Relaxed structures: Ru5Rh2

Films of Ru5Rh2 with (100) faces were cut to different thicknesses. Each has the bulk's composition, and bare surfaces. Indices refer to the conventional cell of the ordered crystal (C2/m). On the cubic axes of the simpler crystal in which Ru and Rh aren't told apart, (100) is of the type {221}. The in-plane lattice was held at the bulk's, and all atoms relaxed.

Ru5Rh2 (C2/m), relaxed in PBEsol:
{"group": "C2/m", "cell": {"a": 8.84, "b": 2.661, "c": 8.017, "beta": 95.85}, "sites": [["Rh", "4i", 0.1419, 0, 0.5726], ["Ru", "2a", 0, 0, 0], ["Ru", "4i", 0.0709, 0.5, 0.2833], ["Ru", "4i", 0.2165, 0.5, 0.8599]]}

The (100) surface of Ru5Rh2 (C2/m), 4.4 Å film, relaxed in r2SCAN:
7
Lattice="2.6726 0 0 0 8.0535 0 0 0 16.8084" pbc="T T F"
Ru 0 0.918 6.683
Rh 1.336 3.027 7.204
Ru 0 5.419 7.805
Ru 1.336 7.601 8.404
Ru 0 1.729 9.003
Rh 1.336 4.121 9.604
Ru 0 6.23 10.125

The (100) surface of Ru5Rh2 (C2/m), 4.4 Å film, relaxed in PBEsol:
7
Lattice="2.6609 0 0 0 8.0167 0 0 0 16.8084" pbc="T T F"
Ru 0 0.912 6.688
Rh 1.33 3.022 7.21
Ru 0 5.385 7.803
Ru 1.33 7.566 8.404
Ru 0 1.731 9.005
Rh 1.33 4.093 9.599
Ru 0 6.203 10.12

The (100) surface of Ru5Rh2 (C2/m), 8.8 Å film, relaxed in r2SCAN:
14
Lattice="2.6726 0 0 0 8.0535 0 0 0 21.2056" pbc="T T F"
Ru 0 0.949 6.65
Rh 1.336 3.1 7.166
Ru 0 5.392 7.872
Ru 1.336 7.59 8.314
Ru 0 1.745 9.026
Rh 1.336 4.05 9.654
Ru 0 6.269 10.338
Ru 1.336 0.426 10.867
Rh 0 2.645 11.552
Ru 1.336 4.951 12.179
Ru 0 7.158 12.892
Ru 1.336 1.303 13.334
Rh 0 3.595 14.039
Ru 1.336 5.746 14.556

The (100) surface of Ru5Rh2 (C2/m), 8.8 Å film, relaxed in PBEsol:
14
Lattice="2.6609 0 0 0 8.0167 0 0 0 21.2056" pbc="T T F"
Ru 0 0.94 6.667
Rh 1.33 3.085 7.186
Ru 0 5.36 7.874
Ru 1.33 7.554 8.339
Ru 0 1.74 9.034
Rh 1.33 4.028 9.66
Ru 0 6.24 10.329
Ru 1.33 0.424 10.876
Rh 0 2.636 11.546
Ru 1.33 4.925 12.172
Ru 0 7.128 12.867
Ru 1.33 1.304 13.331
Rh 0 3.58 14.019
Ru 1.33 5.724 14.539

The (100) surface of Ru5Rh2 (C2/m), 13.2 Å film, relaxed in r2SCAN:
21
Lattice="2.6726 0 0 0 8.0535 0 0 0 25.6028" pbc="T T F"
Ru 0 0.924 6.643
Rh 1.336 3.089 7.154
Ru 0 5.372 7.849
Ru 1.336 7.581 8.323
Ru 0 1.736 9.014
Rh 1.336 4.044 9.628
Ru 0 6.27 10.302
Ru 1.336 0.415 10.873
Rh 0 2.663 11.546
Ru 1.336 4.943 12.177
Ru 0 7.148 12.801
Ru 1.336 1.3 13.425
Rh 0 3.58 14.056
Ru 1.336 5.828 14.73
Ru 0 8.026 15.301
Rh 1.336 2.199 15.975
Ru 0 4.507 16.589
Ru 1.336 6.715 17.28
Ru 0 0.87 17.754
Rh 1.336 3.154 18.449
Ru 0 5.318 18.96

The (100) surface of Ru5Rh2 (C2/m), 13.2 Å film, relaxed in PBEsol:
21
Lattice="2.6609 0 0 0 8.0167 0 0 0 25.6028" pbc="T T F"
Ru 0 0.921 6.667
Rh 1.33 3.078 7.183
Ru 0 5.343 7.864
Ru 1.33 7.546 8.353
Ru 0 1.733 9.03
Rh 1.33 4.024 9.647
Ru 0 6.24 10.307
Ru 1.33 0.415 10.884
Rh 0 2.65 11.551
Ru 1.33 4.917 12.178
Ru 0 7.115 12.801
Ru 1.33 1.297 13.425
Rh 0 3.564 14.051
Ru 1.33 5.798 14.719
Ru 0 7.99 15.296
Rh 1.33 2.19 15.956
Ru 0 4.481 16.572
Ru 1.33 6.685 17.25
Ru 0 0.871 17.739
Rh 1.33 3.136 18.419
Ru 0 5.293 18.936
